Tetragonal Nb3Mn4RuC2 from first principles

The starting structure is that of Nb3Ru5B2 (P4/mbm), with the Ru on one of its sites replaced by Mn, and B replaced by C.

VASP relaxed the atoms and the lattice in PBE, with PBE PAW potentials (C, Mn_pv, Nb_pv, Ru_pv), a 520 eV cutoff, Gaussian smearing of 0.1 eV and 3×3×9 k-points along the computed cell's own vectors. The spins are collinear and spin–orbit coupling is left out, so no moment has an orbital part. An atom's moment is the part within a sphere round it, so the atoms' moments needn't add up to the cell's.

Computing times, on virtual CPUs of a shared Intel Xeon server
Method | k-points | Work | Runs | Total CPU time
PBE (VASP) | 3×3×9 | 1 cell of 20 atoms, relaxed | 5 | 3.1 h
A total includes any relaxation, mostly from another method's geometry, and further runs for band edges, spin states, other properties or references, whose cells and meshes can differ.

The PBE formation energy is against the pure elements, each relaxed by the same method, and has no fitted corrections. In a test on known compounds, such values lay typically 0.05 eV per atom from measured enthalpies, and over 0.18 in one case of ten. It doesn't show whether the crystal is stable against other compounds.

The crystal is tetragonal (P4/mbm). Its 20-atom cell in JSON:
{"lattice_angstrom": [[9.0463, 0.0, 0.0], [0.0, 9.0463, 0.0], [0.0, 0.0, 2.9239]], "species": ["C", "C", "C", "C", "Mn", "Mn", "Mn", "Mn", "Mn", "Mn", "Mn", "Mn", "Nb", "Nb", "Nb", "Nb", "Nb", "Nb", "Ru", "Ru"], "fractional": [[0.628, 0.872, 0.0], [0.372, 0.128, 0.0], [0.128, 0.628, 0.0], [0.872, 0.372, 0.0], [0.5703, 0.7245, 0.5], [0.4297, 0.2755, 0.5], [0.0703, 0.7755, 0.5], [0.9297, 0.2245, 0.5], [0.2755, 0.5703, 0.5], [0.7245, 0.4297, 0.5], [0.2245, 0.0703, 0.5], [0.7755, 0.9297, 0.5], [0.816, 0.684, 0.0], [0.184, 0.316, 0.0], [0.316, 0.816, 0.0], [0.684, 0.184, 0.0], [0.5, 0.5, 0.0], [0.0, 0.0, 0.0], [0.5, 0.0, 0.5], [0.0, 0.5, 0.5]]}

Spin moments in μB, in the same order of atoms:
PBE: 0.00 0.00 0.00 0.00 0.01 0.01 0.01 0.01 0.01 0.01 0.01 0.01 0.00 0.00 0.00 0.00 0.00 0.00 0.00 0.00

Property | Method and value
Net spin moment of the 20-atom cell | PBE gives 0.07 μB
Formation energy | PBE gives −0.078 eV/atom
Volume | PBE gives 11.96 Å³ per atom

In PBE the state given has no atom with a moment of 0.1 μB or more, and no gap or one of under 0.1 eV. Its spins started with sizes of 4 μB on Mn. The crystal was first relaxed from a start with parallel spins, and two other patterns of signs were then tried at that geometry. Both ended with much the same moments as the first. An order that wasn't tried may lie lower. The relaxation kept the symmetry of the atoms and their starting spins. Any distortions of under 0.02 Å were then averaged out.